Computed properties of AgPb4Se4S4 (R3m)

AgPb4Se4S4 was derived from CuPb4Se4S4 (R3m; itself made from CuSn4S8 by substitution) by replacing Cu by Ag.

We optimised the atoms and lattice with plane-wave PBE in VASP, keeping the symmetry. We then ran r2SCAN (GPAW) on the result. For comparison we relaxed it with the machine-learned potential PET-OMAD-S.

Computing times, on virtual CPUs of a shared server
Method | k-points | One run
PBE (VASP) | 5×5×5 | not given
r2SCAN (GPAW) | 5×5×5 | 19 min on 8 CPUs
PET-OMAD-S | n/a | under 1 s on 1 CPU
One run is the wall time to compute the 13-atom cell from scratch, at fixed geometry with those k-points, plus any analysis of its bands, orbitals and charges, which differs between methods.

The density of states is a broadened average over interpolated bands, and can be 20% or more from the value at the Fermi level itself. The formation energy's elemental references include the S8 molecule.

The crystal is trigonal (R3m). Its primitive cell in extended XYZ format, in Å:
13
Lattice="0 4.6978 6.5853 -4.0684 -2.3489 6.5853 4.0684 -2.3489 6.5853" pbc="T T T"
S 0 0 7.225
S 0 -2.477 14.021
S 2.145 1.239 14.021
S -2.145 1.239 14.021
Ag 0 0 9.662
Se -2.064 -1.191 10.76
Se 2.064 -1.191 10.76
Se 0 2.383 10.76
Se 0 0 17.245
Pb 0 2.454 5.838
Pb -2.125 -1.227 5.838
Pb 2.125 -1.227 5.838
Pb 0 0 2.425

Property | PBE | PET-OMAD-S | r2SCAN
Formation energy (eV/atom) | −0.055 | −0.062 | n/a
Volume per atom (Å³) | 29.05 | 26.97 | n/a
Bulk modulus (GPa) | n/a | 33 | n/a
Density of states within 0.4 eV of E_F (states/eV per atom) | 0.50 | n/a | 0.40

It has no band gap in PBE, and the states at the Fermi level are mainly Se p and S p. Local-orbital RPBE in the program SIESTA disagrees on the volume per atom, giving 31.53 Å³.

At 0 K, PET-OMAD-S finds no imaginary vibration at the zone centre.